Relaxed structures: TiNiSi4

In TiNiSi4, every Ni atom was replaced by Co, Ir or Pt. Each began in the structure of TiNiSi4, and the atoms and the lattice relaxed within its symmetry.

TiCoSi4 (Amm2), relaxed in r2SCAN (VASP):
{"group": "Amm2", "cell": {"a": 3.583, "b": 3.473, "c": 12.412}, "sites": [["Co", "2a", 0, 0, 0.1069], ["Si", "2a", 0, 0, 0.4479], ["Si", "2a", 0, 0, 0.74], ["Si", "2b", 0.5, 0, 0.2354], ["Si", "2b", 0.5, 0, 0.5739], ["Ti", "2b", 0.5, 0, 0.896]]}

TiCoSi4 (Amm2), relaxed in PBEsol (VASP):
{"group": "Amm2", "cell": {"a": 3.589, "b": 3.464, "c": 12.291}, "sites": [["Co", "2a", 0, 0, 0.8939], ["Si", "2a", 0, 0, 0.2585], ["Si", "2a", 0, 0, 0.5551], ["Si", "2b", 0.5, 0, 0.4264], ["Si", "2b", 0.5, 0, 0.7636], ["Ti", "2b", 0.5, 0, 0.1026]]}

TiIrSi4 (Amm2), relaxed in PBEsol (VASP):
{"group": "Amm2", "cell": {"a": 3.835, "b": 3.5, "c": 12.163}, "sites": [["Ir", "2a", 0, 0, 0.8976], ["Si", "2a", 0, 0, 0.2474], ["Si", "2a", 0, 0, 0.5621], ["Si", "2b", 0.5, 0, 0.4315], ["Si", "2b", 0.5, 0, 0.7609], ["Ti", "2b", 0.5, 0, 0.1006]]}

TiPtSi4 (Amm2), unstable to distortion according to a learned potential, relaxed in r2SCAN (VASP):
{"group": "Amm2", "cell": {"a": 4.269, "b": 3.429, "c": 11.662}, "sites": [["Pt", "2a", 0, 0, 0.903], ["Si", "2a", 0, 0, 0.2322], ["Si", "2a", 0, 0, 0.5673], ["Si", "2b", 0.5, 0, 0.4282], ["Si", "2b", 0.5, 0, 0.7713], ["Ti", "2b", 0.5, 0, 0.098]]}

TiPtSi4 (Amm2), held on the lattice of TiNiSi4, relaxed in r2SCAN (VASP):
{"group": "Amm2", "cell": {"a": 3.583, "b": 3.534, "c": 12.543}, "sites": [["Pt", "2a", 0, 0, 0.8877], ["Si", "2a", 0, 0, 0.2455], ["Si", "2a", 0, 0, 0.5747], ["Si", "2b", 0.5, 0, 0.4394], ["Si", "2b", 0.5, 0, 0.75], ["Ti", "2b", 0.5, 0, 0.1028]]}

TiPtSi4 (Amm2), held on the lattice of TiNiSi4, relaxed in PBEsol (VASP):
{"group": "Amm2", "cell": {"a": 3.591, "b": 3.518, "c": 12.417}, "sites": [["Pt", "2a", 0, 0, 0.1089], ["Si", "2a", 0, 0, 0.4243], ["Si", "2a", 0, 0, 0.7549], ["Si", "2b", 0.5, 0, 0.2496], ["Si", "2b", 0.5, 0, 0.5632], ["Ti", "2b", 0.5, 0, 0.8991]]}
